LaInCaTe3 (Cmcm)

This crystal was built from LaInZnTe3 (Cmcm) by replacing Zn by Ca.

HSE06: hybrid DFT (VASP), gave the structure
r2SCAN: meta-GGA DFT (VASP), relaxed for itself
PET-OMat-S: machine-learned potential, relaxed for itself

Computing times, on virtual CPUs of a shared Intel Xeon server
Method | k-points | One run
HSE06 (VASP) | 3×3×1 | 6 min on 16 CPUs
r2SCAN (VASP) | 6×6×2 | 9 min on 16 CPUs
CAM-B3LYP (VASP) | 3×3×1 | 25 min on 16 CPUs
PET-OMat-S | n/a | under 1 s on 1 CPU
One run is the wall time to compute the 12-atom cell from scratch, at fixed geometry with those k-points, plus any analysis of its bands, orbitals and charges, which differs between methods. Semilocal runs correct the energies, forces and stresses of HSE06 (VASP) for a coarse k-mesh, and a single run's time leaves them out.

An atom moved by 1.1 Å as the cell relaxed, so its bonds may not be those that it was built with. A machine-learned potential finds that this structure, once disturbed, distorts and gains at least 39 meV per atom. Spin-orbit coupling is left out of the properties listed below, though the crystal holds Te. The HSE06 k-mesh is coarse, which can put its gap about 0.1 eV off.

Property | HSE06 | r2SCAN | PET-OMat-S
Band gap (eV) | 1.66 | 1.16 | n/a
Formation energy (eV/atom) | −1.235 | −1.268 | −1.081
Volume per atom (Å³) | 40.35 | 39.16 | 40.84
Harmonic-mean electron mass (m_e) | n/a | 0.369 | n/a
Harmonic-mean hole mass (m_e) | n/a | 0.62 | n/a

In HSE06 the gap is indirect; the valence edge is mainly Te p. CAM-B3LYP typically makes a semiconductor's gap 2.5 eV too wide. The hybrid CAM-B3LYP in the program VASP disagrees on the band gap, giving 4.22 eV. PBEsol in the program VASP disagrees on the band gap, giving 0.65 eV.

At 0 K, PET-OMat-S finds it unstable, with imaginary vibration at the zone centre (down to 40i cm⁻¹).

Orthorhombic, Cmcm (No. 63), with a = 4.655 Å, b = 16.253 Å, c = 12.801 Å
Ca 4c (0, 0.5986, 1/4)
In 4c (0, 0.3266, 1/4)
Te 4c (0, 0.0335, 3/4), 8f (0, 0.6357, 0.0208)
La 4a (0, 0, 0)

Ca has 4 Te at 3.00 to 3.17 Å; La has 6 Te at 3.22 to 3.25 Å; In has 4 Te at 3.25 to 3.52 Å.